In2AlS4 (I-4)

This crystal was modelled from In2AlSe4 (I-42m) by rearranging the Al and In atoms into a pattern of space group I-4, then replacing Se by S.

How was it computed?
The geometry is from r2SCAN (VASP, 450 eV cutoff) under symmetry constraints. Values from PBEsol (VASP), the machine-learned potential PET-MAD-S 1.6 and MS-B86bl (VASP) follow a separate relaxation.

Computing times, on virtual CPUs of a shared Intel Xeon server
Method | k-points | One run
r2SCAN (VASP) | 9×9×9 | not given
r2SCAN (GPAW) | 9×9×9 | 4.8 min on 8 CPUs
PBEsol (VASP) | 9×9×9 | not given
r2SCAN+D3(BJ) (VASP) | 9×9×9 | not given
MS-B86bl (VASP) | 9×9×9 | not given
PET-MAD-S 1.6 | n/a | under 1 s on 1 CPU
One run is the wall time to compute the 7-atom cell from scratch, at fixed geometry with those k-points, plus any analysis of its bands, orbitals and charges, which differs between methods.

A machine-learned potential finds that this structure, once disturbed, distorts and gains at least 27 meV per atom. The formation energy's elemental references include the S8 molecule. MS-B86bl is a meta-GGA “made simple”, meant for molecules on metals. The density of states is a broadened average over interpolated bands, and can be 20% or more from the value at the Fermi level itself.

Where are the atoms?
The crystal is tetragonal (I-4). Its primitive cell in POSCAR format:
In2AlS4
1.0
-2.9517 -2.9517 5.1777
2.9517 2.9517 5.1777
-2.9517 2.9517 -5.1777
In S Al
2 4 1
Direct
0 0 0
0.75 0.25 0.5
0.1661 0.6576 0.0647
0.8987 0.8339 0.4915
0.5929 0.1013 0.9353
0.3424 0.4071 0.5085
0.25 0.75 0.5

What does the calculation predict?
Property | r2SCAN | PBEsol | PET-MAD-S 1.6 | MS-B86bl
Formation energy (eV/atom) | −0.802 | −0.632 | −0.807 | −0.594
Volume per atom (Å³) | 25.78 | 25.06 | 25.65 | 27.02
Density of states at E_F (states/eV per atom) | 0.34 | 0.34 | n/a | 0.35

It has no band gap in r2SCAN, and the states at the Fermi level are mainly S p and In s.

What is known of its stability?
At 0 K, PET-MAD-S 1.6 finds it unstable against strain.